Crystal record: K2MnF5 (P4/mmm)

K2MnF5 was built from Cs2MnF5 (P4/mmm) by replacing Cs by K.

The geometry is from PBEsol (VASP, 520 eV cutoff) under symmetry constraints. Single-point runs followed with the hybrid HSE06 (VASP) and LDA+U (GPAW; U = 3.9 eV on Mn 3d). Values from the machine-learned potential PET-OMat-S follow a separate relaxation.

Computing times, on virtual CPUs of a shared Intel Xeon server
Method | k-points | One run
PBEsol (VASP) | 6×6×8 | not given
LDA+U (GPAW) | 6×6×8 | 5.3 min on 2 CPUs
rSCAN (VASP) | 6×6×8 | not given
r2SCANh (VASP) | 3×3×5 | not given
HSE06 (VASP) | 3×3×5 | not given
PET-OMat-S | n/a | under 1 s on 1 CPU
PBEsol+DMFT (w2dynamics) | 8×6×6 | not given
One run is the wall time to compute the 8-atom cell from scratch, at fixed geometry with those k-points, plus any analysis of its bands, orbitals and charges, which differs between methods. DMFT's k-points and times are for primitive cells, which can have fewer atoms, and one run covers its bands and all the iterations of its loop.

A machine-learned potential finds that this structure, once disturbed, distorts and gains at least 7 meV per atom. The formation energy's elemental references include antiferromagnetic fcc Mn. Bulk K2MnF5 was computed with parallel spins. At its relaxed geometry under PBEsol, one antiparallel start ends about 85 meV per magnetic atom lower, so the moment, gap and stability given are not the ground state's.

The crystal is tetragonal (P4/mmm). Its primitive cell in POSCAR format:
K2MnF5
1.0
-5.7973 0 0
0 -5.7973 0
0 0 4.0455
F Mn K
5 1 2
Direct
0 0 0.5
0.2282 0.2282 0
0.7718 0.7718 0
0.7718 0.2282 0
0.2282 0.7718 0
0 0 0
0 0.5 0.5
0.5 0 0.5

Mn has 6 F at 1.87 to 2.02 Å.

Property | Method and value
Band gap (eV) | PBEsol gives 0.00, HSE06 gives 2.73, LDA+U gives 1.42
Formation energy (eV/atom) | PBEsol gives −2.671
Spin moment per atom (μB) | PBEsol gives 0.50, HSE06 gives 0.50, LDA+U gives 0.50
Volume per atom (Å³) | PBEsol gives 17.00, PET-OMat-S gives 18.30
Bulk modulus (GPa) | PET-OMat-S gives 22

It has no band gap in PBEsol. Dynamical mean-field theory (PBEsol+DMFT in w2dynamics; U = 6.8 eV and J = 0.76 eV on Mn d; a static U of 12 eV on F p) describes the paramagnet at 600 K. Such results depend on U and J, and a gap is typically 0.6 eV off. The paramagnet is an insulator, whose states are 72% Mn d just below the gap and 84% just above. It has a gap of about 2.9 eV and unscreened d moments of up to 3.9 μB.

At 0 K, PET-OMat-S finds it unstable, with imaginary vibration in a supercell of 64 atoms (down to 69i cm⁻¹).